Relaxed structures: MgTi3C

In MgTi3C, every Ti atom was replaced by Zr, Hf or Ta. Each began in the structure of MgTi3C, and the atoms and the lattice relaxed within its symmetry.

MgTi3C (Pm-3m), relaxed in TM (VASP):
{"group": "Pm-3m", "cell": {"a": 4.237}, "sites": [["C", "1b", 0.5, 0.5, 0.5], ["Mg", "1a", 0, 0, 0], ["Ti", "3c", 0, 0.5, 0.5]]}

MgZr3C (Pm-3m), relaxed in LDA (VASP):
{"group": "Pm-3m", "cell": {"a": 4.526}, "sites": [["C", "1b", 0.5, 0.5, 0.5], ["Mg", "1a", 0, 0, 0], ["Zr", "3c", 0, 0.5, 0.5]]}

MgZr3C (Pm-3m), relaxed in TM (VASP):
{"group": "Pm-3m", "cell": {"a": 4.577}, "sites": [["C", "1b", 0.5, 0.5, 0.5], ["Mg", "1a", 0, 0, 0], ["Zr", "3c", 0, 0.5, 0.5]]}

MgHf3C (Pm-3m), relaxed in r2SCAN (our DFT code):
{"group": "Pm-3m", "cell": {"a": 4.521}, "sites": [["C", "1b", 0.5, 0.5, 0.5], ["Hf", "3c", 0, 0.5, 0.5], ["Mg", "1a", 0, 0, 0]]}

MgHf3C (Pm-3m), relaxed in PBEsol (our DFT code):
{"group": "Pm-3m", "cell": {"a": 4.493}, "sites": [["C", "1b", 0.5, 0.5, 0.5], ["Hf", "3c", 0, 0.5, 0.5], ["Mg", "1a", 0, 0, 0]]}

MgHf3C (Pm-3m), relaxed in LDA (VASP):
{"group": "Pm-3m", "cell": {"a": 4.457}, "sites": [["C", "1b", 0.5, 0.5, 0.5], ["Hf", "3c", 0, 0.5, 0.5], ["Mg", "1a", 0, 0, 0]]}

MgHf3C (Pm-3m), relaxed in TM (VASP):
{"group": "Pm-3m", "cell": {"a": 4.495}, "sites": [["C", "1b", 0.5, 0.5, 0.5], ["Hf", "3c", 0, 0.5, 0.5], ["Mg", "1a", 0, 0, 0]]}

MgTa3C (Pm-3m), unstable to distortion according to a learned potential, relaxed in PBEsol (our DFT code):
{"group": "Pm-3m", "cell": {"a": 4.296}, "sites": [["C", "1b", 0.5, 0.5, 0.5], ["Mg", "1a", 0, 0, 0], ["Ta", "3c", 0, 0.5, 0.5]]}

MgTa3C (Pm-3m), unstable to distortion according to a learned potential, relaxed in LDA (VASP):
{"group": "Pm-3m", "cell": {"a": 4.274}, "sites": [["C", "1b", 0.5, 0.5, 0.5], ["Mg", "1a", 0, 0, 0], ["Ta", "3c", 0, 0.5, 0.5]]}

MgTa3C (Pm-3m), unstable to distortion according to a learned potential, relaxed in TM (VASP):
{"group": "Pm-3m", "cell": {"a": 4.304}, "sites": [["C", "1b", 0.5, 0.5, 0.5], ["Mg", "1a", 0, 0, 0], ["Ta", "3c", 0, 0.5, 0.5]]}

MgHf3C (Pm-3m), held on the lattice of MgTi3C, relaxed in r2SCAN (our DFT code):
{"group": "Pm-3m", "cell": {"a": 4.247}, "sites": [["C", "1b", 0.5, 0.5, 0.5], ["Hf", "3c", 0, 0.5, 0.5], ["Mg", "1a", 0, 0, 0]]}

MgHf3C (Pm-3m), held on the lattice of MgTi3C, relaxed in PBEsol (our DFT code):
{"group": "Pm-3m", "cell": {"a": 4.217}, "sites": [["C", "1b", 0.5, 0.5, 0.5], ["Hf", "3c", 0, 0.5, 0.5], ["Mg", "1a", 0, 0, 0]]}

MgHf3C (Pm-3m), held on the lattice of MgTi3C, relaxed in LDA (VASP):
{"group": "Pm-3m", "cell": {"a": 4.182}, "sites": [["C", "1b", 0.5, 0.5, 0.5], ["Hf", "3c", 0, 0.5, 0.5], ["Mg", "1a", 0, 0, 0]]}

MgHf3C (Pm-3m), held on the lattice of MgTi3C, relaxed in TM (VASP):
{"group": "Pm-3m", "cell": {"a": 4.237}, "sites": [["C", "1b", 0.5, 0.5, 0.5], ["Hf", "3c", 0, 0.5, 0.5], ["Mg", "1a", 0, 0, 0]]}
